Relaxed structures from a DFT study of Mn on Ge's site in GeSi (F-43m); ordered model, neutral

They can include metastable forms, forms that only their symmetry keeps from distorting, and reference structures, such as a clean host or a free molecule. Many lattices were held, and may come from another functional.

A supercell with the defect (31 Ge, 1 Mn and 32 Si atoms, net moment 3 μB), relaxed in r2SCAN:
64
Lattice="0 11.1066 0 -11.1066 0 0 0 0 11.1066" pbc="T T T"
Mn -11.105 0 0
Ge -8.329 2.777 0.002
Ge -2.778 2.777 -0.001
Ge -5.553 5.552 0
Ge 0 5.552 0.001
Ge -8.329 8.328 -0.001
Ge -2.777 8.328 0.002
Ge -5.553 11.105 0
Si -9.713 1.392 1.394
Si -4.163 1.386 1.387
Si -6.938 4.167 1.39
Si -1.387 4.162 1.388
Si -9.719 6.942 1.387
Si -4.168 6.937 1.39
Si -6.943 9.718 1.387
Si -1.392 9.713 1.393
Ge -8.329 0 2.778
Ge -11.105 2.777 2.778
Ge -5.553 2.774 2.776
Ge -8.331 5.552 2.776
Ge -2.775 5.552 2.776
Ge -5.553 8.33 2.776
Ge -0.001 8.328 2.778
Ge -2.777 11.104 2.778
Si -6.938 1.389 4.169
Si -1.387 1.386 4.164
Si -9.716 4.167 4.169
Si -4.164 4.163 4.165
Si -6.942 6.941 4.165
Si -1.39 6.937 4.169
Si -9.719 9.718 4.164
Si -4.168 9.715 4.169
Ge -8.331 2.774 5.554
Ge -2.775 2.774 5.554
Ge -5.553 5.552 5.554
Ge 0 5.552 5.554
Ge -8.331 8.33 5.554
Ge -2.775 8.33 5.554
Ge -5.553 11.105 5.554
Ge 0 11.105 5.554
Si -9.719 1.386 6.944
Si -4.168 1.389 6.939
Si -6.942 4.163 6.943
Si -1.39 4.167 6.939
Si -9.716 6.937 6.939
Si -4.164 6.941 6.943
Si -6.938 9.715 6.939
Si -1.387 9.718 6.944
Ge -2.778 0 8.329
Ge -5.553 2.774 8.332
Ge -0.001 2.777 8.329
Ge -8.331 5.552 8.332
Ge -2.775 5.552 8.332
Ge -11.105 8.328 8.329
Ge -5.553 8.33 8.332
Ge -8.329 11.104 8.329
Si -6.943 1.386 9.72
Si -1.393 1.392 9.714
Si -9.719 4.162 9.72
Si -4.168 4.167 9.717
Si -6.938 6.937 9.717
Si -1.387 6.942 9.72
Si -9.713 9.712 9.714
Si -4.163 9.718 9.72

A supercell with the defect (107 Ge, 1 Mn and 108 Si atoms, net moment 3 μB), relaxed in r2SCAN:
216
Lattice="0 16.6599 0 -16.6599 0 0 0 0 16.6599" pbc="T T T"
Ge -8.328 2.777 -0.001
Ge -2.759 2.758 0.004
Ge -5.548 5.55 0.003
Ge -13.883 8.331 -0.001
Ge -8.331 8.329 0.002
Ge -2.776 8.331 0
Ge -11.11 11.112 0.003
Ge -5.566 11.094 0.004
Ge -0.002 11.11 0.002
Ge -13.902 13.901 0.004
Ge -8.329 13.884 0
Ge -2.798 13.862 0.032
Mn -0.028 16.631 0.028
Ge -5.55 16.658 0.002
Si -15.253 1.407 1.337
Si -9.717 1.387 1.388
Si -4.155 1.374 1.395
Si -12.479 4.181 1.384
Si -6.939 4.161 1.389
Si -1.386 4.165 1.386
Si -15.273 6.943 1.388
Si -9.716 6.944 1.388
Si -4.164 6.941 1.389
Si -12.499 9.721 1.389
Si -6.95 9.71 1.39
Si -1.391 9.72 1.391
Si -15.286 12.505 1.395
Si -9.719 12.496 1.389
Si -4.187 12.473 1.395
Si -1.41 15.25 1.41
Si -12.495 15.274 1.386
Si -6.94 15.269 1.391
Ge -8.329 0 2.776
Ge -11.109 2.776 2.772
Ge -5.548 2.772 2.774
Ge -0.004 2.758 2.759
Ge -13.884 5.551 2.772
Ge -8.33 5.552 2.775
Ge -2.776 5.552 2.776
Ge -11.108 8.33 2.775
Ge -5.556 8.327 2.778
Ge 0 8.331 2.776
Ge -13.888 11.112 2.774
Ge -8.333 11.104 2.778
Ge -2.782 11.102 2.782
Ge -11.107 13.884 2.776
Ge -5.558 13.878 2.782
Ge -0.032 13.862 2.798
Ge -2.798 16.628 2.798
Ge -13.902 16.656 2.759
Si -12.503 1.388 4.157
Si -6.94 1.385 4.166
Si -1.395 1.374 4.155
Si -15.272 4.157 4.157
Si -9.719 4.163 4.164
Si -4.163 4.161 4.163
Si -12.497 6.941 4.164
Si -6.943 6.938 4.166
Si -1.389 6.941 4.164
Si -15.275 9.72 4.166
Si -9.722 9.717 4.166
Si -4.168 9.712 4.168
Si -12.499 12.496 4.163
Si -6.947 12.492 4.168
Si -1.395 12.473 4.187
Si -15.286 15.265 4.155
Si -9.719 15.271 4.164
Si -4.187 15.265 4.187
Ge -13.886 2.774 5.55
Ge -2.774 2.771 5.548
Ge -0.003 5.55 5.548
Ge -13.888 13.886 5.548
Ge -11.11 16.657 5.548
Ge -0.002 16.658 5.55
Ge -8.329 2.776 5.551
Ge -11.107 5.553 5.551
Ge -5.552 5.551 5.552
Ge -13.884 8.331 5.551
Ge -8.33 8.329 5.553
Ge -2.778 8.327 5.556
Ge -11.109 11.108 5.552
Ge -5.555 11.105 5.555
Ge -0.004 11.094 5.566
Ge -8.333 13.882 5.556
Ge -2.782 13.878 5.558
Ge -5.566 16.656 5.566
Si -15.274 1.385 6.94
Si -9.719 1.39 6.939
Si -4.166 1.385 6.94
Si -12.495 4.165 6.938
Si -6.941 4.163 6.941
Si -1.389 4.161 6.939
Si -15.27 6.941 6.939
Si -9.719 6.941 6.941
Si -4.166 6.938 6.943
Si -12.496 9.719 6.941
Si -6.943 9.717 6.943
Si -1.39 9.71 6.95
Si -15.275 12.494 6.94
Si -9.722 12.494 6.943
Si -4.168 12.492 6.947
Si -12.499 15.271 6.939
Si -6.95 15.27 6.95
Si -1.391 15.269 6.94
Ge -13.883 0.001 8.328
Ge -2.776 0 8.329
Ge -11.105 2.778 8.326
Ge -5.551 2.776 8.329
Ge 0.001 2.777 8.328
Ge -13.882 5.555 8.326
Ge -8.329 5.553 8.329
Ge -2.775 5.552 8.33
Ge -11.107 8.331 8.329
Ge -5.553 8.329 8.33
Ge -0.002 8.329 8.331
Ge -13.884 11.109 8.329
Ge -8.33 11.107 8.33
Ge -2.778 11.104 8.333
Ge -11.108 13.885 8.33
Ge -5.556 13.882 8.333
Ge 0 13.884 8.329
Ge -8.331 16.658 8.331
Si -12.492 1.39 9.714
Si -6.939 1.39 9.719
Si -1.388 1.387 9.717
Si -15.27 4.168 9.714
Si -9.717 4.166 9.717
Si -4.164 4.163 9.719
Si -12.494 6.943 9.717
Si -6.941 6.941 9.719
Si -1.388 6.944 9.716
Si -15.27 9.721 9.719
Si -9.719 9.719 9.719
Si -4.166 9.717 9.722
Si -12.497 12.496 9.719
Si -6.943 12.494 9.722
Si -1.389 12.496 9.719
Si -15.273 15.272 9.717
Si -9.716 15.272 9.716
Si -4.164 15.271 9.719
Ge -16.657 0.003 11.107
Ge -11.096 0.005 11.096
Ge -13.878 2.782 11.098
Ge -8.326 2.778 11.105
Ge -2.772 2.776 11.109
Ge -16.655 5.563 11.096
Ge -11.105 5.555 11.105
Ge -5.55 5.553 11.107
Ge -13.882 8.334 11.105
Ge -8.329 8.331 11.107
Ge -2.775 8.33 11.108
Ge -11.107 11.109 11.107
Ge -5.552 11.108 11.109
Ge -0.003 11.112 11.11
Ge -13.884 13.888 11.109
Ge -8.33 13.885 11.108
Ge -2.776 13.884 11.107
Ge -5.548 16.657 11.11
Si -15.264 1.396 12.486
Si -9.714 1.39 12.492
Si -4.157 1.388 12.503
Si -12.493 4.167 12.493
Si -6.938 4.165 12.495
Si -1.384 4.181 12.479
Si -15.27 6.946 12.492
Si -9.717 6.943 12.494
Si -4.164 6.941 12.497
Si -12.495 9.722 12.495
Si -6.941 9.719 12.496
Si -1.389 9.721 12.499
Si -15.272 12.503 12.503
Si -9.719 12.496 12.497
Si -4.163 12.496 12.499
Si -12.479 15.276 12.479
Si -6.939 15.271 12.499
Si -1.386 15.274 12.495
Ge -13.861 0.009 13.861
Ge -8.328 0.001 13.883
Ge -16.651 2.799 13.861
Ge -11.098 2.782 13.878
Ge -5.55 2.774 13.886
Ge -13.878 5.562 13.878
Ge -8.326 5.555 13.882
Ge -2.772 5.551 13.884
Ge -11.105 8.334 13.882
Ge -5.55 8.331 13.884
Ge 0.001 8.332 13.883
Ge -13.886 11.11 13.886
Ge -8.329 11.109 13.884
Ge -2.774 11.112 13.888
Ge -11.109 13.888 13.884
Ge -5.548 13.886 13.888
Ge -0.004 13.901 13.902
Ge -2.759 16.656 13.902
Si -12.486 1.396 15.264
Si -6.94 1.385 15.274
Si -1.337 1.407 15.253
Si -15.264 4.174 15.264
Si -9.714 4.168 15.27
Si -4.157 4.157 15.272
Si -12.492 6.946 15.27
Si -6.939 6.941 15.27
Si -1.388 6.943 15.273
Si -15.274 9.72 15.274
Si -9.719 9.721 15.27
Si -4.166 9.72 15.275
Si -12.503 12.503 15.272
Si -6.94 12.494 15.275
Si -1.395 12.505 15.286
Si -15.253 15.323 15.253
Si -9.717 15.272 15.273
Si -4.155 15.265 15.286
Ge -11.107 0.003 16.657
Ge -13.861 2.799 16.651
Ge -16.657 5.553 16.657
Ge -11.096 5.563 16.655

A supercell with the defect (31 Ge, 1 Mn and 32 Si atoms, net moment 3 μB), relaxed in HSE06 with r2SCAN's correction to the forces for the k-mesh:
64
Lattice="0 11.0927 0 -11.0927 0 0 0 0 11.0927" pbc="T T T"
Ge -5.546 -0.001 0.001
Ge -2.782 2.78 0.001
Ge -0.001 5.547 0.001
Ge -8.312 8.311 0.001
Ge -2.778 8.314 0.007
Si -9.668 1.425 1.423
Si -4.16 1.381 1.389
Si -6.926 4.167 1.39
Si -1.387 4.157 1.387
Si -9.711 6.933 1.389
Si -4.167 6.925 1.39
Si -6.935 9.705 1.387
Si -1.409 9.685 1.408
Ge -5.545 2.772 2.771
Ge -0.001 2.78 2.782
Ge -8.321 5.547 2.771
Ge -2.772 5.547 2.772
Ge -5.546 8.32 2.772
Ge -0.007 8.314 2.778
Ge -8.312 11.092 2.782
Ge -2.779 11.086 2.779
Si -6.928 1.388 4.167
Si -1.389 1.381 4.16
Si -9.705 4.165 4.167
Si -4.161 4.157 4.161
Si -6.936 6.932 4.161
Si -1.39 6.926 4.167
Si -9.711 9.704 4.16
Si -4.167 9.703 4.167
Ge -5.545 0.001 5.545
Ge -0.001 -0.001 5.546
Ge -8.32 2.773 5.545
Ge -2.771 2.772 5.546
Ge -11.092 5.548 5.545
Ge -5.546 5.547 5.546
Ge -8.321 8.322 5.545
Ge -2.772 8.32 5.546
Si -9.709 1.384 6.932
Si -4.167 1.388 6.928
Si -6.935 4.158 6.935
Si -1.39 4.167 6.926
Si -9.705 6.926 6.928
Si -4.161 6.932 6.936
Si -6.926 9.703 6.926
Si -1.387 9.705 6.935
Ge -8.308 0.003 8.308
Ge -11.09 2.785 8.308
Ge -5.545 2.773 8.32
Ge -8.32 5.548 8.32
Ge -2.771 5.547 8.321
Ge -5.545 8.322 8.321
Ge -0.001 8.311 8.312
Ge -2.782 11.092 8.312
Si -6.932 1.384 9.709
Si -1.423 1.425 9.668
Si -9.709 4.16 9.709
Si -4.167 4.165 9.705
Si -6.928 6.926 9.705
Si -1.389 6.933 9.711
Si -9.667 9.67 9.667
Si -4.16 9.704 9.711
Mn -11.086 0.006 11.086
Ge -8.308 2.785 11.09
Ge -5.545 5.548 11.092

A supercell with the defect (31 Ge, 1 Mn and 32 Si atoms, net moment 3 μB), relaxed in PBEsol with r2SCAN's correction to the forces for the k-mesh:
64
Lattice="0 11.1205 0 -11.1205 0 0 0 0 11.1205" pbc="T T T"
Ge -8.352 2.768 0.011
Ge -5.558 5.562 0.002
Si -9.766 1.355 1.373
Si -4.169 1.392 1.387
Si -6.951 4.169 1.393
Si -1.388 4.168 1.388
Si -9.729 6.951 1.387
Si -4.165 6.955 1.39
Si -6.953 9.733 1.388
Si -1.355 9.765 1.356
Ge -8.341 0.003 2.776
Ge -2.769 0.006 2.769
Ge -11.118 2.78 2.777
Ge -5.56 2.78 2.78
Ge -8.34 5.56 2.78
Ge -2.777 5.563 2.777
Ge -5.558 8.344 2.777
Ge -11.114 8.352 2.769
Si -6.95 1.392 4.174
Si -1.387 1.392 4.169
Si -9.728 4.171 4.175
Si -4.169 4.171 4.169
Si -6.949 6.951 4.169
Si -1.39 6.955 4.165
Si -9.729 9.733 4.17
Si -4.166 9.73 4.166
Ge -11.119 0.002 5.56
Ge -8.344 2.777 5.565
Ge -2.78 2.78 5.56
Ge -5.56 5.56 5.56
Ge -0.002 5.562 5.558
Ge -8.34 8.34 5.56
Ge -2.777 8.344 5.558
Ge -5.558 11.118 5.558
Si -4.175 1.392 6.95
Si -9.728 6.946 6.95
Si -4.169 6.951 6.949
Si -9.735 1.386 6.961
Si -6.952 4.168 6.952
Si -1.393 4.169 6.951
Si -6.951 9.728 6.951
Si -1.388 9.732 6.953
Ge -2.776 0.003 8.341
Ge -5.565 2.777 8.344
Ge -8.344 5.556 8.344
Ge -2.78 5.56 8.34
Ge -11.118 8.344 8.341
Ge -5.56 8.341 8.34
Ge -0.01 2.769 8.352
Ge -8.352 11.11 8.352
Si -6.961 1.386 9.735
Si -9.735 4.16 9.735
Si -4.175 4.171 9.728
Si -6.95 6.946 9.728
Si -1.387 6.951 9.729
Si -4.169 9.733 9.729
Si -1.373 1.355 9.765
Si -9.766 9.747 9.765
Mn -11.108 0.013 11.107
Ge -5.56 0.002 11.119
Ge -2.776 2.78 11.118
Ge -11.119 5.561 11.119
Ge -8.341 8.344 11.117
Ge -2.768 8.352 11.114
